Relaxed structures from a DFT study of interstitial Ti in GeO2 (P3121)

They can include metastable forms and reference structures, such as a clean host or a free molecule. Learned potentials proposed many of the starting structures, and made any amorphous part.

A periodic cell (Ge54O108Ti, charge +4), relaxed in r2SCAN:
163
Lattice="7.4813 -4.3193 -11.3487 0 8.6387 -11.3487 7.4813 4.3193 11.3487" pbc="T T T"
O 8.243 2.571 -17.532
Ge 6.562 2.47 -17.16
O 6.008 3.999 -16.538
O 6.433 1.266 -15.703
O 8.717 5.617 -15.64
Ge 7.586 -0.084 -15.185
Ge 4.881 4.244 -15.206
Ge 9.792 4.312 -15.176
O 8.746 2.961 -14.7
O 6.145 7.14 -14.677
O 11.133 7.357 -14.616
O 8.481 0.336 -13.765
O 5.702 4.555 -13.696
O 10.741 4.688 -13.735
Ge 8.992 1.966 -13.277
Ge 6.334 6.152 -13.217
Ge 11.309 6.272 -13.225
O 8 5.936 -12.707
O 2.97 5.997 -12.735
O 5.257 1.358 -12.609
O 7.924 2.577 -12.009
O 5.502 6.883 -11.853
O 10.472 6.987 -11.846
Ge 6.343 2.321 -11.365
Ge 3.821 6.711 -11.364
Ge 8.802 6.739 -11.351
Ge 8.844 -1.864 -11.35
Ge 13.78 6.812 -11.33
Ge 11.38 2.477 -11.249
O 5.607 3.856 -10.987
O 3.257 8.303 -10.883
O 8.166 8.321 -10.897
O 13.096 8.387 -10.886
O 8.19 -0.308 -10.849
O 10.709 4.04 -10.813
O 8.636 -2.976 -9.999
O 6.138 1.294 -9.955
O 3.657 5.634 -9.962
O 11.148 1.407 -9.869
O 8.661 5.743 -9.896
O 13.586 5.819 -9.867
Ge 4.735 4.33 -9.502
Ge 2.25 8.697 -9.49
Ge 7.179 8.658 -9.463
Ge 7.276 0.044 -9.379
Ge 9.709 4.423 -9.405
Ge 12.202 8.697 -9.394
O 3.737 2.969 -8.977
O 1.239 7.336 -8.994
O 6.161 7.313 -8.974
O 6.216 -1.268 -8.887
O 8.658 3.085 -8.934
O 11.137 7.399 -8.893
O 5.833 4.653 -8.164
O 3.252 9.04 -8.08
O 8.231 8.983 -8.074
O 8.344 0.46 -8.038
O 10.726 4.758 -7.99
O 13.26 9.024 -8.031
Ge 1.556 6.249 -7.654
Ge 4.029 1.921 -7.597
Ge 6.405 6.226 -7.608
Ge 6.408 -2.365 -7.514
Ge 8.903 2.051 -7.528
Ge 11.355 6.325 -7.52
O 8.09 -2.612 -7.085
O 5.694 1.67 -7.111
O 3.202 5.975 -7.13
O 8.084 5.999 -7.089
O 10.605 2.032 -7.03
O 13.029 6.008 -7.002
O 3.182 2.501 -6.164
O 5.543 -1.755 -6.101
O 10.592 -1.686 -6.139
O 8.112 2.645 -6.059
O 13.174 2.683 -6.056
O 5.641 6.858 -6.146
O 10.544 6.928 -6.069
Ge 1.508 2.222 -5.752
Ge 8.919 -1.944 -5.673
Ge 3.957 6.672 -5.68
Ge 8.832 6.729 -5.679
Ge 3.867 -2.037 -5.639
Ge 6.422 2.331 -5.627
Ge 11.495 2.476 -5.599
O 0.87 3.828 -5.316
O 8.229 -0.402 -5.175
O 5.767 3.892 -5.161
O 3.33 8.248 -5.214
O 3.235 -0.489 -5.108
O 8.233 8.266 -5.105
O 11.096 4.076 -4.679
O 6.153 1.236 -4.271
O 1.196 1.278 -4.303
O 11.179 1.384 -4.267
O 3.676 5.596 -4.302
O 8.664 5.616 -4.272
O 11.149 9.719 -4.331
O 6.143 9.973 -4.267
Ge 7.154 -0.137 -3.807
Ge 12.188 0.003 -3.8
Ge 4.71 4.263 -3.794
Ge 2.197 -0.076 -3.741
Ge 9.52 4.234 -3.714
Ge 7.156 8.638 -3.745
O 11.754 6.847 -3.584
O 3.657 2.933 -3.324
O 8.575 2.87 -3.268
Ti 12.306 5.213 -3.343
O 6.109 7.289 -3.305
O 8.601 11.579 -3.276
O 13.596 3.425 -3.122
O 8.127 0.234 -2.362
O 13.18 0.539 -2.428
O 5.686 4.653 -2.367
O 3.167 0.343 -2.332
O 10.683 4.606 -2.306
O 8.128 8.983 -2.308
Ge 3.835 1.911 -1.893
Ge 13.757 2.074 -1.862
Ge 6.258 6.242 -1.894
Ge 8.688 1.791 -1.832
Ge 8.769 10.558 -1.84
O 5.504 1.701 -1.375
O 10.4 1.684 -1.382
O 0.469 1.888 -1.437
O 7.949 6.011 -1.379
O 5.504 10.406 -1.375
O 3.128 6.093 -1.33
Ge 11.056 5.338 -0.705
O 7.96 2.632 -0.477
O 3.021 2.667 -0.517
O 12.823 2.79 -0.538
O 7.976 11.331 -0.46
O 5.572 6.968 -0.43
O 10.324 6.841 -0.315
Ge 11.241 2.273 0.023
Ge 6.274 2.417 0.044
Ge 8.568 6.785 0.072
O 5.715 4.011 0.532
O 10.621 4.016 0.467
O 8.089 8.387 0.522
O 8.457 5.65 1.441
O 6.137 1.37 1.454
O 11.131 1.425 1.524
Ge 4.703 4.376 1.934
Ge 7.122 8.79 1.96
Ge 9.534 4.433 2.062
O 3.671 3.037 2.406
O 8.689 2.964 2.392
O 6.129 7.424 2.463
O 10.798 4.696 3.229
O 5.694 4.769 3.348
O 8.24 9.052 3.295
Ge 8.853 1.888 3.818
Ge 3.905 1.951 3.782
Ge 6.404 6.305 3.799
O 8.099 5.956 4.189
O 5.583 1.725 4.257
O 10.535 1.658 4.274
O 8.052 2.627 5.201
Ge 6.37 2.392 5.687
O 5.758 3.971 6.187

A periodic cell (Ge24O48Ti, charge +4), relaxed in r2SCAN:
73
Lattice="-4.9875 -8.6387 0 -9.9751 0 0 0 0 -11.3487" pbc="T T T"
Ge -8.724 -6.307 -11.286
Ge -3.624 -6.238 -11.339
Ge -6.01 -1.982 -11.243
Ge -1.027 -1.758 -11.13
O -9.333 -4.713 -10.862
O -4.277 -4.682 -10.859
O -6.728 -0.429 -10.917
O -1.826 -0.264 -10.774
O -13.82 -7.394 -10.029
O -8.963 -7.386 -9.915
O -11.28 -2.953 -9.904
O -6.296 -3.039 -9.885
Ge -7.741 -0.032 -9.51
Ge -10.287 -4.355 -9.427
Ge -5.257 -4.394 -9.415
Ge -7.857 -8.632 -9.342
O -8.792 -1.393 -9.073
O -6.297 -5.74 -8.972
O -11.382 -5.641 -8.94
O -3.792 -1.422 -8.889
O -11.729 -8.335 -8.089
O -6.817 -8.317 -7.954
O -4.243 -4.066 -8.006
O -9.287 -3.979 -8.02
Ge -11.104 -6.76 -7.605
Ge -6.079 -6.764 -7.558
Ge -8.626 -2.402 -7.625
Ge -3.601 -2.514 -7.516
O -9.402 -6.944 -7.16
O -4.406 -7.096 -7.116
O -6.982 -2.711 -7.042
O -1.972 -2.82 -6.862
O -9.419 -1.648 -6.212
O -11.862 -6.182 -6.098
O -6.865 -6.033 -6.132
O -4.413 -1.858 -6.074
Ge -8.569 -6.241 -5.794
Ge -13.551 -6.477 -5.706
Ge -6.117 -1.937 -5.744
Ge -1.106 -1.826 -5.721
O -4.196 -4.872 -5.232
O -9.156 -4.651 -5.169
O -1.769 -0.316 -5.174
O -6.713 -0.414 -5.146
O -13.86 -7.488 -4.267
O -8.807 -7.169 -4.291
O -6.199 -3.038 -4.223
O -10.981 -2.776 -4.04
Ge -10.345 -4.533 -3.905
Ge -7.804 -8.519 -3.819
Ge -4.983 -4.36 -3.801
Ge -7.739 -0.088 -3.757
O -11.436 -5.713 -3.288
O -8.533 -1.681 -3.314
O -3.797 -1.23 -3.266
O -6.399 -5.195 -2.978
Ti -7.481 -3.421 -2.77
O -6.614 -8.172 -2.532
O -9.34 -3.903 -2.46
O -3.936 -3.909 -2.477
Ge -10.088 -2.166 -2.379
O -11.764 -8.363 -2.341
Ge -11.147 -6.79 -1.854
Ge -3.551 -2.293 -1.895
Ge -6.163 -6.637 -1.786
O -9.438 -6.91 -1.456
O -4.456 -6.78 -1.476
O -1.783 -2.374 -1.449
O -6.797 -2.788 -1.344
O -9.548 -1.53 -0.8
O -11.921 -6.03 -0.479
O -7.051 -6.002 -0.431
O -4.346 -1.747 -0.442

A periodic cell (Ge24O48Ti, charge +4), relaxed in r2SCAN:
73
Lattice="-4.9875 -8.6387 0 -9.9751 0 0 0 0 -11.3487" pbc="T T T"
Ge -3.698 -6.325 -11.208
Ge -6.255 -1.931 -11.16
O -9.312 -4.71 -11.006
O -1.909 -0.466 -10.978
O -4.369 -4.722 -10.905
O -6.996 -0.406 -10.761
O -11.428 -3.129 -10.104
O -8.772 -7.298 -9.91
O -13.906 -7.302 -9.765
O -6.385 -3.028 -9.808
Ge -10.289 -4.372 -9.553
Ge -5.33 -4.4 -9.454
Ge -2.743 -0.005 -9.461
Ge -12.808 -8.584 -9.25
O -3.864 -1.29 -8.993
O -11.281 -5.677 -8.929
O -6.331 -5.743 -8.945
O -8.921 -1.202 -8.672
O -9.242 -3.97 -8.186
O -6.641 -8.368 -8.075
O -4.262 -4.041 -8.082
O -11.632 -8.273 -7.973
Ge -3.633 -2.458 -7.718
Ge -6.001 -6.79 -7.569
Ge -10.945 -6.705 -7.538
Ge -8.592 -2.494 -7.544
O -1.917 -2.631 -7.248
O -9.253 -6.858 -7.08
O -4.301 -6.902 -7.058
O -6.915 -2.658 -7.074
O -4.293 -1.914 -6.15
O -11.733 -6.09 -6.051
O -6.701 -6.119 -6.083
O -9.485 -1.996 -5.941
Ge -1.335 -1.812 -5.844
Ge -8.423 -6.132 -5.706
Ge -5.991 -1.992 -5.74
Ge -13.4 -6.396 -5.634
O -8.798 -4.417 -5.482
O -6.609 -0.457 -5.165
O -1.845 -0.297 -5.194
O -3.73 -4.813 -4.675
Ge -9.334 -3.212 -4.362
O -6.278 -3.134 -4.386
O -11.218 -3.04 -4.423
O -13.745 -7.513 -4.298
O -8.779 -7.072 -4.246
Ge -7.835 -8.469 -3.785
Ge -5.289 -4.426 -3.791
Ge -7.664 -0.148 -3.803
O -8.604 -1.675 -3.408
O -3.918 -1.189 -3.34
O -6.238 -5.749 -3.248
Ti -12.314 -4.089 -3.241
O -11.588 -5.599 -2.909
O -9.322 -3.93 -2.697
O -4.173 -3.761 -2.499
O -6.761 -8.338 -2.395
O -11.766 -8.441 -2.324
Ge -6.084 -6.813 -1.816
Ge -8.59 -2.619 -1.756
Ge -3.873 -2.078 -1.831
Ge -11.2 -6.905 -1.669
O -2.155 -2.679 -1.6
O -9.484 -7.06 -1.385
O -4.407 -7.003 -1.345
O -6.92 -2.718 -1.281
O -9.567 -1.753 -0.608
O -6.964 -6.046 -0.508
O -4.59 -1.581 -0.355
O -11.964 -6.164 -0.282
Ge -1.254 -2.022 -0.092
Ge -8.628 -6.309 -0.008

A periodic cell (Ge24O48Ti, charge +2), relaxed in r2SCAN:
73
Lattice="-4.9875 -8.6387 0 -9.9751 0 0 0 0 -11.3487" pbc="T T T"
Ge -8.466 -6.063 -11.29
Ge -1.284 -1.952 -11.33
O -4.196 -4.727 -10.853
Ti -7.751 -2.637 -10.773
O -7.024 -0.813 -10.777
O -1.826 -0.363 -10.822
O -9.017 -4.449 -10.646
O -13.773 -7.339 -9.951
O -8.723 -7.169 -9.932
O -6.441 -3.316 -9.853
O -11.396 -3.045 -9.945
Ge -7.75 -8.556 -9.381
Ge -5.203 -4.489 -9.435
Ge -10.333 -4.309 -9.367
Ge -7.808 -0.011 -9.364
O -11.221 -5.773 -9.032
O -8.678 -1.563 -9.022
O -3.919 -1.201 -8.997
O -6.185 -5.856 -8.941
O -4.232 -3.941 -8.084
O -11.713 -8.322 -8.037
O -6.735 -8.348 -7.963
O -9.368 -3.973 -7.935
Ge -3.706 -2.329 -7.632
Ge -6.072 -6.791 -7.452
Ge -11.06 -6.743 -7.547
Ge -8.668 -2.448 -7.417
O -2.005 -2.495 -7.198
O -9.398 -7.006 -7.057
O -4.393 -7.067 -7.003
O -6.997 -2.64 -6.953
O -11.897 -5.973 -6.203
O -4.468 -1.707 -6.169
O -9.533 -1.568 -6.182
O -6.932 -6.009 -6.129
Ge -1.261 -1.811 -5.757
Ge -13.552 -6.257 -5.657
Ge -8.607 -6.262 -5.651
Ge -6.11 -1.935 -5.589
O -9.259 -4.663 -5.266
O -4.324 -4.712 -5.279
O -1.828 -0.265 -5.151
O -6.692 -0.34 -5.115
O -11.439 -2.951 -4.418
O -8.853 -7.254 -4.21
O -13.678 -7.226 -4.186
O -6.287 -2.983 -4.175
Ge -10.407 -4.294 -3.986
Ge -5.265 -4.384 -3.824
Ge -7.821 -8.603 -3.725
Ge -12.625 -8.539 -3.698
O -11.385 -5.643 -3.408
O -6.306 -5.702 -3.3
O -3.897 -1.286 -3.253
O -8.765 -1.183 -3.242
O -4.161 -4.069 -2.484
O -9.508 -3.905 -2.514
O -6.836 -8.259 -2.291
O -11.557 -8.183 -2.295
Ge -8.786 -2.413 -2.027
Ge -6.086 -6.719 -1.879
Ge -11.021 -6.505 -1.926
Ge -3.711 -2.466 -1.94
O -4.413 -7.035 -1.397
O -9.324 -6.513 -1.422
O -2.025 -2.606 -1.422
O -7.312 -2.898 -1.154
O -4.734 -1.997 -0.592
O -11.876 -6.017 -0.46
O -6.795 -5.943 -0.436
O -9.528 -1.865 -0.444
Ge -5.326 -0.349 -0.249
Ge -13.568 -6.282 -0.031

A periodic cell (Ge24O48Ti, charge +1, atomic moments summing to 0.9 μB), relaxed in r2SCAN:
73
Lattice="-4.9875 -8.6387 0 -9.9751 0 0 0 0 -11.3487" pbc="T T T"
Ge -8.585 -6.335 -11.342
Ge -11.125 -2.022 -11.265
O -4.276 -4.619 -10.951
O -9.213 -4.766 -10.872
O -6.888 -0.326 -10.931
O -1.699 -0.429 -10.763
O -8.8 -7.42 -9.956
O -6.241 -2.816 -10.025
O -13.684 -7.107 -9.881
O -11.29 -3.107 -9.888
Ge -5.376 -4.37 -9.617
Ge -12.817 -8.573 -9.482
Ge -10.112 -4.339 -9.416
Ge -2.704 -0.029 -9.375
O -6.36 -5.72 -9.101
O -11.192 -5.631 -8.868
O -3.676 -1.393 -8.787
O -8.931 -1.107 -8.839
Ti -5.511 -1.751 -8.311
O -11.489 -8.371 -8.248
O -8.916 -3.89 -8.202
O -4.736 -3.668 -8.124
O -6.727 -8.222 -7.982
Ge -10.979 -6.777 -7.562
Ge -6.094 -6.639 -7.596
Ge -8.941 -2.256 -7.458
Ge -3.245 -2.837 -7.17
O -10.789 -2.255 -7.152
O -7.032 -2.317 -7.172
O -9.316 -7.018 -7.071
O -4.403 -6.849 -7.143
O -4.673 -1.689 -6.381
O -11.874 -6.207 -6.159
O -6.88 -5.894 -6.202
Ge -13.562 -6.313 -5.67
Ge -8.529 -6.243 -5.682
O -8.888 -1.621 -5.715
Ge -6.247 -1.929 -5.575
Ge -10.65 -1.756 -5.444
O -9.29 -4.713 -5.265
O -4.157 -4.711 -5.183
O -1.593 -0.296 -5.106
O -6.592 -0.344 -4.927
O -6.408 -3.169 -4.355
O -13.82 -7.349 -4.275
O -8.69 -7.273 -4.264
O -11.233 -2.965 -4.281
Ge -7.68 -8.619 -3.758
Ge -10.26 -4.368 -3.829
Ge -5.241 -4.377 -3.814
Ge -7.795 -0.004 -3.681
O -3.739 -1.349 -3.38
O -11.293 -5.702 -3.336
O -6.223 -5.742 -3.31
O -8.931 -1.24 -3.136
O -9.244 -4.021 -2.427
O -4.286 -3.914 -2.406
O -11.804 -8.253 -2.26
O -6.766 -8.302 -2.282
Ge -11.078 -6.695 -1.885
Ge -6.078 -6.739 -1.861
Ge -8.706 -2.449 -1.875
Ge -3.617 -2.356 -1.934
O -6.986 -2.651 -1.506
O -9.413 -6.993 -1.409
O -4.403 -6.977 -1.366
O -1.986 -2.64 -1.347
O -4.506 -1.596 -0.594
O -6.915 -6.027 -0.478
O -11.875 -5.919 -0.507
O -9.433 -1.865 -0.384
Ge -6.196 -1.822 -0.193
Ge -13.539 -6.184 -0.037

A periodic cell (Ge24O48Ti, charge +3, atomic moments summing to 0.9 μB), relaxed in r2SCAN:
73
Lattice="-4.9875 -8.6387 0 -9.9751 0 0 0 0 -11.3487" pbc="T T T"
Ge -5.815 -1.79 -11.31
O -4.221 -4.675 -10.864
O -9.27 -4.781 -10.824
O -1.729 -0.412 -10.822
O -6.476 -0.244 -10.837
Ti -8.203 -3.135 -10.492
O -8.819 -7.351 -9.986
O -13.742 -7.348 -10.026
O -11.523 -3.156 -10.035
O -6.19 -2.969 -9.965
Ge -12.582 -8.539 -9.502
Ge -10.507 -4.462 -9.483
Ge -5.163 -4.381 -9.416
Ge -2.78 -0.019 -9.44
O -8.457 -1.465 -9.201
O -6.333 -5.615 -8.994
O -3.849 -1.355 -9.016
O -11.405 -5.791 -8.88
O -9.095 -3.775 -8.568
O -6.758 -8.266 -8.057
O -11.765 -8.342 -7.965
O -4.22 -3.964 -8.012
Ge -6.133 -6.691 -7.579
Ge -3.669 -2.356 -7.554
Ge -8.587 -2.339 -7.587
Ge -11.124 -6.794 -7.414
O -9.407 -6.894 -7.107
O -4.439 -6.877 -7.14
O -1.976 -2.565 -7.112
O -6.979 -2.685 -7.014
O -9.499 -1.562 -6.338
O -6.924 -5.956 -6.187
O -4.51 -1.626 -6.194
O -11.945 -6.022 -6.077
Ge -8.589 -6.203 -5.69
Ge -3.685 -6.193 -5.693
Ge -1.173 -1.827 -5.726
Ge -6.158 -1.894 -5.64
O -9.287 -4.62 -5.321
O -4.302 -4.608 -5.233
O -6.838 -0.326 -5.215
O -1.742 -0.245 -5.226
O -13.875 -7.236 -4.279
O -8.82 -7.226 -4.277
O -11.232 -2.87 -4.304
O -6.331 -2.899 -4.191
Ge -10.236 -4.256 -3.873
Ge -12.778 -8.516 -3.799
Ge -7.752 -8.549 -3.82
Ge -5.311 -4.298 -3.825
O -3.78 -1.303 -3.433
O -6.353 -5.616 -3.317
O -11.306 -5.532 -3.308
O -8.837 -1.192 -3.215
O -9.135 -3.932 -2.498
O -11.755 -8.198 -2.399
O -6.795 -8.231 -2.366
O -4.316 -3.933 -2.399
Ge -3.532 -2.403 -2.099
Ge -8.643 -2.353 -1.952
Ge -6.107 -6.67 -1.927
Ge -11.104 -6.627 -1.946
O -1.872 -2.627 -1.551
O -9.43 -6.938 -1.491
O -4.434 -6.918 -1.439
O -7.177 -2.634 -0.887
O -4.242 -1.657 -0.623
O -11.879 -5.973 -0.486
O -6.944 -5.963 -0.509
O -9.488 -2.028 -0.349
Ge -8.588 -6.383 -0.075
Ge -13.57 -6.233 -0.054
Ge -1.292 -2.009 -0.018

A periodic cell (Ge24O48Ti, charge +3, atomic moments summing to 0.9 μB), relaxed in r2SCAN:
73
Lattice="-4.9875 -8.6387 0 -9.9751 0 0 0 0 -11.3487" pbc="T T T"
Ge -8.413 -6.125 -11.298
O -1.802 -0.359 -10.955
O -4.338 -4.677 -10.881
O -6.574 -0.39 -10.863
O -8.948 -4.531 -10.828
Ti -10.846 -7.467 -10.422
O -14.181 -7.329 -9.963
O -11.207 -2.926 -9.994
O -8.736 -7.292 -9.923
O -6.327 -2.948 -9.903
Ge -10.038 -4.115 -9.495
Ge -2.697 -0.071 -9.482
Ge -5.275 -4.258 -9.429
O -10.902 -5.651 -9.115
O -6.362 -5.569 -8.932
O -3.81 -1.3 -8.931
O -8.858 -1.153 -8.654
Ge -13.514 -8.101 -8.565
O -11.756 -7.867 -8.357
O -6.615 -8.288 -8.139
O -4.159 -3.984 -8.092
O -9.166 -3.886 -7.998
Ge -6.199 -6.679 -7.594
Ge -3.547 -2.413 -7.561
Ge -10.94 -6.487 -7.519
Ge -8.532 -2.366 -7.386
O -4.38 -7.04 -7.21
O -6.834 -2.614 -7.057
O -1.852 -2.618 -7.129
O -9.348 -6.937 -6.99
O -11.932 -5.832 -6.247
O -6.853 -6.103 -6.087
O -4.329 -1.744 -6.129
O -9.373 -1.716 -5.986
Ge -13.545 -6.244 -5.689
Ge -11.091 -1.952 -5.661
Ge -6 -1.96 -5.638
Ge -8.532 -6.282 -5.534
O -4.352 -4.745 -5.299
O -6.696 -0.378 -5.254
O -1.803 -0.39 -5.227
O -9.223 -4.72 -5.136
O -13.733 -7.359 -4.364
O -11.318 -3.011 -4.268
O -8.793 -7.346 -4.159
O -6.274 -3.006 -4.247
Ge -5.267 -4.376 -3.81
Ge -7.703 -0.059 -3.836
Ge -2.806 -0.127 -3.802
Ge -10.216 -4.267 -3.739
O -6.32 -5.728 -3.391
O -8.751 -1.35 -3.295
O -3.853 -1.441 -3.303
O -11.311 -5.568 -3.213
O -6.779 -8.397 -2.394
O -11.678 -8.268 -2.442
O -4.2 -4.094 -2.431
O -9.2 -3.969 -2.335
Ge -6.097 -6.83 -2.044
Ge -11.213 -6.683 -1.893
Ge -3.593 -2.515 -1.92
Ge -8.555 -2.386 -1.877
O -4.428 -7.001 -1.502
O -1.902 -2.717 -1.452
O -6.884 -2.652 -1.411
O -9.751 -6.947 -0.858
O -6.824 -6.083 -0.595
O -4.358 -1.847 -0.473
O -9.394 -1.664 -0.502
O -12.078 -6.304 -0.319
Ge -1.109 -1.908 -0.104
Ge -3.874 -6.29 -0.003
Ge -6.052 -1.998 -0.014

A periodic cell (Ge24O48Ti, charge +4), relaxed in HSE06:
73
Lattice="-4.9875 -8.6387 0 -9.9751 0 0 0 0 -11.3487" pbc="T T T"
Ge -3.931 -6.341 -11.313
Ge -8.431 -6.118 -11.308
O -1.854 -0.412 -10.936
O -4.323 -4.749 -10.814
O -8.887 -4.551 -10.783
O -6.302 -0.335 -10.832
Ti -10.853 -7.405 -10.395
O -14.198 -7.439 -9.999
O -8.852 -7.374 -10.018
O -11.161 -2.949 -10.039
O -6.267 -2.939 -9.944
Ge -9.99 -4.079 -9.509
Ge -2.743 -0.11 -9.496
Ge -5.26 -4.242 -9.413
O -10.832 -5.627 -9.14
O -6.338 -5.532 -8.916
O -3.816 -1.303 -8.893
O -8.799 -1.118 -8.572
Ge -13.568 -8.08 -8.547
O -11.807 -7.724 -8.499
O -6.692 -8.21 -8.21
O -4.171 -3.943 -8.1
O -9.179 -3.832 -8.015
Ge -6.252 -6.655 -7.612
Ge -10.979 -6.419 -7.538
Ge -3.57 -2.405 -7.534
Ge -8.551 -2.36 -7.341
O -4.428 -7.039 -7.231
O -1.9 -2.601 -7.096
O -9.442 -6.903 -6.978
O -6.883 -2.616 -7.004
O -12.024 -5.819 -6.329
O -6.934 -6.137 -6.129
O -4.38 -1.76 -6.142
O -9.423 -1.764 -5.975
Ge -3.611 -6.241 -5.706
Ge -6.019 -1.97 -5.627
Ge -1.143 -1.981 -5.644
Ge -8.583 -6.302 -5.542
O -4.413 -4.791 -5.303
O -6.701 -0.407 -5.237
O -1.807 -0.435 -5.215
O -9.266 -4.776 -5.096
O -13.688 -7.355 -4.409
O -11.301 -3.042 -4.276
O -8.774 -7.374 -4.198
O -6.239 -3.003 -4.248
Ge -7.691 -0.039 -3.854
Ge -5.263 -4.364 -3.814
Ge -2.781 -0.115 -3.814
Ge -10.196 -4.246 -3.712
O -6.303 -5.682 -3.35
O -3.805 -1.402 -3.284
O -8.733 -1.279 -3.27
O -11.29 -5.491 -3.103
O -11.692 -8.209 -2.47
O -4.186 -4.052 -2.48
O -6.759 -8.345 -2.441
O -9.167 -3.885 -2.361
Ge -6.105 -6.806 -2.057
Ge -3.559 -2.511 -1.966
Ge -11.251 -6.667 -1.889
Ge -8.578 -2.313 -1.881
O -4.462 -6.945 -1.483
O -1.908 -2.702 -1.446
O -6.927 -2.516 -1.382
O -9.837 -6.863 -0.798
O -6.877 -6.152 -0.602
O -4.338 -1.896 -0.52
O -9.438 -1.644 -0.522
O -12.115 -6.437 -0.261
Ge -1.124 -1.912 -0.114
Ge -5.984 -2.03 -0.039

A periodic cell (Ge24O48Ti, charge +3, net moment 1 μB), relaxed in HSE06:
73
Lattice="-4.9875 -8.6387 0 -9.9751 0 0 0 0 -11.3487" pbc="T T T"
Ge -3.88 -6.348 -11.305
Ge -6.082 -2.027 -11.325
O -1.77 -0.358 -10.869
O -4.314 -4.772 -10.782
O -9.003 -4.388 -10.834
O -6.755 -0.425 -10.849
Ti -10.548 -7.307 -10.382
O -14.006 -7.504 -10.004
O -8.849 -7.495 -9.97
O -11.199 -2.933 -9.956
O -6.219 -2.969 -9.888
Ge -10.057 -4.119 -9.466
Ge -7.918 -0.091 -9.508
Ge -5.246 -4.32 -9.36
Ge -2.724 -0.069 -9.442
O -10.909 -5.649 -9.135
O -3.671 -1.438 -8.951
O -6.295 -5.624 -8.921
O -8.731 -1.409 -8.837
O -11.556 -7.954 -8.615
O -6.745 -8.259 -8.08
O -4.175 -3.981 -8.036
O -9.188 -3.934 -7.989
Ge -6.146 -6.716 -7.573
Ge -11.06 -6.578 -7.582
Ge -3.518 -2.445 -7.536
Ge -8.515 -2.434 -7.419
O -4.487 -6.957 -7.089
O -9.495 -6.957 -6.993
O -1.882 -2.709 -6.989
O -6.85 -2.63 -7.037
O -12.009 -5.983 -6.301
O -6.983 -6.074 -6.187
O -4.359 -1.727 -6.184
O -9.379 -1.739 -6.091
Ge -3.669 -6.272 -5.723
Ge -5.987 -1.974 -5.663
Ge -8.592 -6.335 -5.624
Ge -11.045 -1.967 -5.64
O -6.694 -0.427 -5.255
O -4.18 -4.717 -5.17
O -1.742 -0.439 -5.178
O -9.216 -4.798 -5.055
O -13.695 -7.36 -4.353
O -6.194 -2.986 -4.266
O -8.765 -7.378 -4.24
O -11.117 -2.948 -4.173
Ge -7.718 -0.069 -3.905
Ge -10.244 -4.358 -3.754
Ge -5.195 -4.331 -3.81
Ge -2.761 -0.094 -3.815
O -6.235 -5.681 -3.459
O -8.688 -1.416 -3.332
O -3.761 -1.409 -3.297
O -11.392 -5.518 -3.169
O -11.746 -8.271 -2.484
O -6.778 -8.287 -2.432
O -4.279 -3.977 -2.363
O -9.167 -4.037 -2.239
Ge -6.152 -6.722 -2.08
Ge -11.354 -6.7 -1.927
Ge -3.631 -2.432 -1.897
Ge -8.585 -2.29 -1.857
O -4.561 -6.932 -1.427
O -7.015 -2.707 -1.281
O -2.001 -2.682 -1.332
O -9.774 -6.666 -1.086
O -7.08 -5.854 -0.856
Ge -8.682 -5.298 -0.888
O -4.498 -1.685 -0.559
O -9.503 -1.632 -0.558
O -12.117 -6.367 -0.357
Ge -1.177 -1.895 -0.02

A periodic cell (Ge24O48Ti, charge +2), relaxed in HSE06:
73
Lattice="-4.9875 -8.6387 0 -9.9751 0 0 0 0 -11.3487" pbc="T T T"
Ge -6.124 -2.068 -11.274
Ge -8.674 -6.225 -11.235
Ge -1.101 -1.843 -11.146
O -6.812 -0.539 -10.882
O -4.285 -4.776 -10.846
O -9.287 -4.681 -10.762
O -1.844 -0.342 -10.73
O -13.788 -7.42 -10.054
O -8.901 -7.338 -9.924
O -6.279 -3.1 -9.895
O -11.272 -2.98 -9.874
Ge -7.762 -0.06 -9.498
Ge -7.859 -8.615 -9.369
Ge -5.245 -4.423 -9.436
Ge -10.254 -4.301 -9.367
O -6.258 -5.719 -8.892
O -11.307 -5.599 -8.903
O -8.778 -1.348 -8.911
O -3.878 -1.32 -8.914
O -11.731 -8.268 -8.148
O -4.206 -4.014 -8.1
O -6.859 -8.268 -7.991
O -9.242 -3.928 -8.002
Ge -11.108 -6.741 -7.611
Ge -3.586 -2.468 -7.643
Ge -6.116 -6.775 -7.521
Ge -8.628 -2.38 -7.514
O -1.919 -2.588 -7.188
O -9.449 -6.926 -7.12
O -4.472 -7.099 -7.045
O -6.985 -2.643 -6.976
O -11.926 -6.182 -6.164
O -6.929 -6.11 -6.121
O -4.349 -1.959 -6.146
O -9.473 -1.757 -6.114
Ge -13.557 -6.507 -5.684
Ge -8.608 -6.31 -5.737
Ge -6.01 -1.977 -5.727
Ge -1.187 -1.971 -5.744
O -6.433 -0.393 -5.187
O -4.26 -4.986 -5.148
O -9.131 -4.756 -5.12
O -1.782 -0.457 -5.137
O -11.427 -3.182 -4.492
O -13.65 -7.57 -4.297
O -8.829 -7.345 -4.349
O -6.129 -3.073 -4.268
Ge -10.364 -4.428 -3.939
Ge -7.782 -8.605 -3.811
Ge -5.006 -4.38 -3.758
Ge -7.425 -0.041 -3.808
O -11.315 -5.694 -3.279
O -8.102 -1.599 -3.33
O -3.766 -1.26 -3.187
O -6.411 -5.187 -2.98
Ti -7.572 -3.267 -2.829
O -9.359 -3.706 -2.633
O -6.764 -8.031 -2.499
O -3.997 -3.908 -2.451
O -11.565 -8.266 -2.365
Ge -10.135 -1.625 -2.413
Ge -11.068 -6.685 -1.853
Ge -6.223 -6.55 -1.791
Ge -3.583 -2.329 -1.828
O -4.539 -6.797 -1.465
O -9.404 -6.752 -1.385
O -6.882 -2.905 -1.295
O -1.924 -2.447 -1.295
O -9.602 -1.557 -0.669
O -11.973 -6.082 -0.507
O -4.497 -1.784 -0.47
O -7.009 -6.007 -0.359
Ge -3.652 -6.301 -0.028
